Computed properties of CdSnPAs (I212121)

The starting structure is a calculated one, made by putting other elements into a structure from the Materials Project or the Crystallography Open Database and relaxing it with the learned potential PET-OMat.

Method
r2SCAN: meta-GGA DFT (our DFT code), gave the structure
HSE06: hybrid DFT (our DFT code), at the r2SCAN geometry

Computing times, on virtual CPUs of a shared AMD EPYC server
Method | k-points | One run
r2SCAN (our DFT code) | 6×6×6 | 2.6 min on 1 CPU
rMS-RPBEl (VASP) | 6×6×6 | not given
revTPSS (VASP) | 6×6×6 | not given
HSE06 (our DFT code) | 3×3×3 | 1.9 min on 1 CPU
HSE12 (VASP) | 3×3×3 | not given
One run is the wall time to compute the 8-atom cell from scratch, at fixed geometry with those k-points, plus any analysis of its bands, orbitals and charges, which differs between methods.

The formation energy's elemental references include orthorhombic P. For the thermal conductivity, force constants were fitted to randomly displaced supercells, with k-meshes of their own, for the phonons' Boltzmann equation with three-phonon, four-phonon and isotope scattering. The crystal is perfect, ordered and at its 0 K volume, and conduction and scattering by electrons are left out. With r2SCAN or PBEsol, half of about 90 measured crystals came within a fifth and nine in ten within a factor of 2, not counting the softest and most anharmonic, for which no value is given. Where a gap was too narrow for Born charges, long-range dipole forces are left out, which in tests changed a value by up to about 10%. A random alloy can conduct several times less than an ordered one, and tens of times less if its masses differ widely. A learned potential lacks long-range dipole forces, and is typically 10 to 25% from DFT.

Structure
data_CdSnPAs
_symmetry_space_group_name_H-M 'I212121'
_symmetry_Int_Tables_number 24
_cell_length_a 6
_cell_length_b 6.062
_cell_length_c 11.827
_cell_angle_alpha 90
_cell_angle_beta 90
_cell_angle_gamma 90
loop_
_atom_site_label
_atom_site_fract_x
_atom_site_fract_y
_atom_site_fract_z
P1 0.25 0.4876 0
As1 0.2511 0 0.25
Cd1 0 0.25 0.616
Sn1 0 0.25 0.1235

Stability
At 0 K, r2SCAN finds no imaginary vibration at the zone centre.

Properties
Method | Band gap (eV) | Formation energy (eV/atom) | Volume per atom (Å³) | Mean lattice thermal conductivity at 300 K (W/(m K))
r2SCAN | 0.36 | −0.188 | 26.88 | 12.0
HSE06 | 0.70 | n/a | n/a | n/a

In r2SCAN the valence edge is mainly P p and As p. Local-orbital PBEsol in the program CP2K disagrees on the band gap, giving 0.00 eV. LDA in the program GPAW disagrees on the band gap, giving 0.00 eV.